Relaxed structures: Cu2Al3

In Cu2Al3, one Al atom in 15 (next to 8 Al and 4 Cu) was replaced by Si, Ge or Cd. All runs used one cell of 25 atoms, in which the atoms and the lattice relaxed.

Cu2Al3 (I4/mmm), relaxed in r2SCAN (VASP):
{"group": "I4/mmm", "cell": {"a": 2.737, "c": 18.36}, "sites": [["Al", "2b", 0, 0, 0.5], ["Al", "4e", 0, 0, 0.3093], ["Cu", "4e", 0, 0, 0.0951]]}

Si substituting for Al (next to 8 Al and 4 Cu) in Cu2Al3 (I4/mmm), 1 in 15, relaxed in r2SCAN (VASP):
{"group": "I4", "cell": {"a": 6.106, "c": 18.36}, "sites": [["Al", "2a", 0, 0, 0.1001], ["Al", "2a", 0, 0, 0.2897], ["Al", "8c", 0.0995, 0.2991, 0.6002], ["Al", "8c", 0.1014, 0.2992, 0.7907], ["Al", "8c", 0.1056, 0.3017, 0.4077], ["Cu", "2a", 0, 0, 0.5033], ["Cu", "2a", 0, 0, 0.6964], ["Cu", "8c", 0.099, 0.3002, 0.1947], ["Cu", "8c", 0.1009, 0.3022, 0.0051], ["Si", "2a", 0, 0, 0.9166]]}

Si substituting for Al (next to 8 Al and 4 Cu) in Cu2Al3 (I4/mmm), 1 in 15, relaxed in PBEsol (VASP):
{"group": "I4", "cell": {"a": 6.119, "c": 18.366}, "sites": [["Al", "2a", 0, 0, 0.1001], ["Al", "2a", 0, 0, 0.2888], ["Al", "8c", 0.0996, 0.2991, 0.6002], ["Al", "8c", 0.1012, 0.299, 0.7901], ["Al", "8c", 0.1055, 0.3017, 0.4084], ["Cu", "2a", 0, 0, 0.5036], ["Cu", "2a", 0, 0, 0.696], ["Cu", "8c", 0.0989, 0.3006, 0.1944], ["Cu", "8c", 0.1007, 0.3025, 0.0054], ["Si", "2a", 0, 0, 0.9175]]}

Ge substituting for Al (next to 8 Al and 4 Cu) in Cu2Al3 (I4/mmm), 1 in 15, relaxed in r2SCAN (VASP):
{"group": "I4", "cell": {"a": 6.129, "c": 18.399}, "sites": [["Al", "2a", 0, 0, 0.0995], ["Al", "2a", 0, 0, 0.2899], ["Al", "8c", 0.0997, 0.3007, 0.4081], ["Al", "8c", 0.1001, 0.2991, 0.6008], ["Al", "8c", 0.1019, 0.3009, 0.7893], ["Cu", "2a", 0, 0, 0.5042], ["Cu", "2a", 0, 0, 0.6963], ["Cu", "8c", 0.0995, 0.2987, 0.1945], ["Cu", "8c", 0.1023, 0.3068, 0.0065], ["Ge", "2a", 0, 0, 0.9137]]}

Ge substituting for Al (next to 8 Al and 4 Cu) in Cu2Al3 (I4/mmm), 1 in 15, relaxed in PBEsol (VASP):
{"group": "I4", "cell": {"a": 6.143, "c": 18.397}, "sites": [["Al", "2a", 0, 0, 0.0992], ["Al", "2a", 0, 0, 0.289], ["Al", "8c", 0.0996, 0.3007, 0.409], ["Al", "8c", 0.1001, 0.2991, 0.6007], ["Al", "8c", 0.1016, 0.3006, 0.7887], ["Cu", "2a", 0, 0, 0.5047], ["Cu", "2a", 0, 0, 0.6957], ["Cu", "8c", 0.0993, 0.2988, 0.1941], ["Cu", "8c", 0.1022, 0.3067, 0.0068], ["Ge", "2a", 0, 0, 0.9143]]}

Cd substituting for Al (next to 8 Al and 4 Cu) in Cu2Al3 (I4/mmm), 1 in 15, relaxed in r2SCAN (VASP):
{"group": "I4", "cell": {"a": 6.186, "c": 18.279}, "sites": [["Al", "2a", 0, 0, 0.0917], ["Al", "2a", 0, 0, 0.8987], ["Al", "8c", 0.0925, 0.2989, 0.2099], ["Al", "8c", 0.1005, 0.3044, 0.5875], ["Al", "8c", 0.1006, 0.2997, 0.4011], ["Cd", "2a", 0, 0, 0.7066], ["Cu", "2a", 0, 0, 0.3061], ["Cu", "2a", 0, 0, 0.495], ["Cu", "8c", 0.1011, 0.2962, 0.9944], ["Cu", "8c", 0.102, 0.3084, 0.8077]]}

Cd substituting for Al (next to 8 Al and 4 Cu) in Cu2Al3 (I4/mmm), 1 in 15, relaxed in PBEsol (VASP):
{"group": "I4", "cell": {"a": 6.187, "c": 18.312}, "sites": [["Al", "2a", 0, 0, 0.0988], ["Al", "2a", 0, 0, 0.2912], ["Al", "8c", 0.0942, 0.2992, 0.4108], ["Al", "8c", 0.1001, 0.304, 0.7871], ["Al", "8c", 0.1005, 0.2998, 0.6009], ["Cd", "2a", 0, 0, 0.9066], ["Cu", "2a", 0, 0, 0.5063], ["Cu", "2a", 0, 0, 0.6944], ["Cu", "8c", 0.1014, 0.2964, 0.1941], ["Cu", "8c", 0.1016, 0.3076, 0.0078]]}
